Crystal record: Ta4NbSe10 (Cm)

Ta4NbSe10 was built from Ta4MoSe10 (Cm) by replacing Mo by Nb.

Method
Structure relaxed by r2SCAN+D3(BJ) in a DFT program. Also run on that structure: the hybrid HSE06+D3(BJ). Relaxed separately: rVV10.

Computing times, on virtual CPUs of a shared AMD EPYC server
Method | k-points | One run
r2SCAN+D3(BJ) | 9×9×3 | 2.8 min on 4 CPUs
rVV10 | 9×9×3 | 2.9 min on 2 CPUs
r2SCAN | 9×9×3 | 3.8 min on 2 CPUs
HSE06+D3(BJ) | 9×9×3 | 3.4 min on 16 CPUs
HSE03 | 9×9×3 | 2.4 min on 16 CPUs
One run is the wall time to compute the 15-atom cell from scratch, at fixed geometry with those k-points, plus any analysis of its bands, orbitals and charges, which differs between methods.

HSE06+D3(BJ) tends to make a metal's bands too wide and its moments too large, so a GGA is often nearer to measurement. The density of states is a broadened average over interpolated bands, and can be 20% or more from the value at the Fermi level itself.

Properties
Property | Method and value
Formation energy (eV/atom) | r2SCAN+D3(BJ) gives −0.945, rVV10 gives −0.748
Volume per atom (Å³) | r2SCAN+D3(BJ) gives 22.09, rVV10 gives 22.89
Density of states within 0.4 eV of E_F (states/eV per atom) | r2SCAN+D3(BJ) gives 0.57, HSE06+D3(BJ) gives 0.45, rVV10 gives 0.66

It has no band gap in r2SCAN+D3(BJ), and the states at the Fermi level are mainly Ta d and Se p. It has none in HSE06+D3(BJ) or HSE03 either.

Experiment
A sample of this composition has been made, with a cell that fits P63/mmc (Hotje et al., 2005).

Structure
data_Ta4NbSe10
_symmetry_space_group_name_H-M 'Cm'
_symmetry_Int_Tables_number 8
_cell_length_a 18.959
_cell_length_b 3.45
_cell_length_c 10.24
_cell_angle_alpha 90
_cell_angle_beta 98.42
_cell_angle_gamma 90
loop_
_atom_site_label
_atom_site_fract_x
_atom_site_fract_y
_atom_site_fract_z
Se1 0.1323 0 0
Se2 0.1931 0 0.3616
Se3 0.3278 0 0.5969
Se4 0.3941 0 0.9612
Se5 0.5279 0 0.195
Se6 0.5916 0 0.5559
Se7 0.731 0 0.7995
Se8 0.7916 0 0.1543
Se9 0.9318 0 0.3995
Se10 0.9912 0 0.7534
Nb1 0.5938 0 0.8124
Ta1 0.9982 0 0.0032
Ta2 0.1916 0 0.6167
Ta3 0.3926 0 0.2147
Ta4 0.7966 0 0.4065